Crystal record: InCoF4 (P21/c)

The starting structure is that of NaFeF4 (P21/c), with Fe replaced by Co, and Na replaced by In.

Method
VASP relaxed the atoms and the lattice in PBE+U, with PBE PAW potentials (F, Co, In_d), a 520 eV cutoff, Gaussian smearing of 0.05 eV, U = 3.32 eV on Co d and 3×4×3 k-points along the computed cell's own vectors. r2SCAN was run once at that geometry, with no U, from the same starting spins. The spins are collinear and spin–orbit coupling is left out, so no moment has an orbital part. An atom's moment is the part within a sphere round it, so the atoms' moments needn't add up to the cell's. In a test, such moments on V to Ni lay typically 0.2 to 0.4 μB from measured ordered moments. In a test, a search of spin orders like the one below ended with antiparallel spins for three in four known antiferromagnets, and with parallel ones for seven in eight ferromagnets.

Computing times, on virtual CPUs of a shared Intel Xeon server
Method | k-points | Work | Runs | Total CPU time
PBE+U (VASP) | 3×4×3 | 1 cell of 24 atoms, relaxed | 16 | 49 h
r2SCAN (VASP) | 3×4×3 | 1 cell of 24 atoms, fixed geometry | 1 | 4.2 h
A total includes any relaxation, mostly from another method's geometry, and further runs for band edges, spin states, other properties or references, whose cells and meshes can differ.

A machine-learned potential finds that the relaxed structure, once disturbed, distorts and gains about 61 meV per atom or more. In a metal, r2SCAN tends to overstate moments. The PBE+U formation energy is against the pure elements, each relaxed by the same method but with no U on Co. It includes the fitted corrections of Wang et al. (2021) that the Materials Project uses: −0.462 eV for each F and −1.638 eV for each Co. In a test on known compounds, such values lay typically 0.05 eV per atom from measured enthalpies, and over 0.18 in one case of ten. It doesn't show whether the crystal is stable against other compounds.

Results
Net spin moment of the 24-atom cell: PBE+U gives 0.00 μB, r2SCAN gives 0.01 μB
Formation energy: PBE+U gives −2.344 eV/atom
Volume: PBE+U gives 14.29 Å³ per atom

In PBE+U the state given has antiparallel spins that cancel, and no gap or one of under 0.1 eV. Its spins started with sizes of 4 μB on Co. The crystal was first relaxed from a start with parallel spins, and two other patterns of signs were then tried at that geometry. The lower lay 16 meV per atom of Co below the first state, so it was relaxed in its turn and is the one given. The first had parallel spins, with a net moment of 11.80 μB for this cell. An order that wasn't tried may lie lower. The relaxation kept the symmetry of the atoms and their starting spins. Any distortions of under 0.02 Å were then averaged out.

Structure
The crystal is monoclinic (P21/c). Its 24-atom cell in extended XYZ format, in Å:
24
Lattice="7.8621 0 -0.0225 0 5.6598 0 -1.4237 0 7.7101" pbc="T T T"
F 5.398 3.08 0.842
F 1.752 0.25 2.991
F 1.04 2.58 6.846
F 4.686 5.409 4.697
F 4.439 0.368 1.486
F 2.711 3.198 2.347
F 1.999 5.292 6.202
F 3.727 2.462 5.341
F 5.128 0.706 7.247
F 0.598 3.536 4.295
F 1.31 4.953 0.44
F 5.84 2.123 3.392
F 6.197 3.341 6.125
F -0.47 0.511 5.418
F 0.241 2.319 1.563
F 6.909 5.149 2.27
Co 5.6 1.498 5.36
Co 0.126 4.328 6.183
Co 0.838 4.161 2.328
Co 6.312 1.331 1.505
In 4.089 4.344 6.64
In 1.638 1.514 4.902
In 2.349 1.316 1.047
In 4.801 4.145 2.785

Spin moments in μB, in the same order of atoms:
PBE+U: −0.01 0.01 −0.01 0.01 −0.02 0.02 −0.02 0.02 0.02 −0.02 0.02 −0.02 0.01 −0.01 0.01 −0.01 2.78 −2.78 2.78 −2.78 0.14 −0.14 0.14 −0.14
r2SCAN: 0.01 −0.01 0.01 −0.01 0.02 −0.02 0.02 −0.02 −0.03 0.03 −0.03 0.03 −0.01 0.01 −0.01 0.01 −2.75 2.75 −2.75 2.75 −0.28 0.28 −0.28 0.28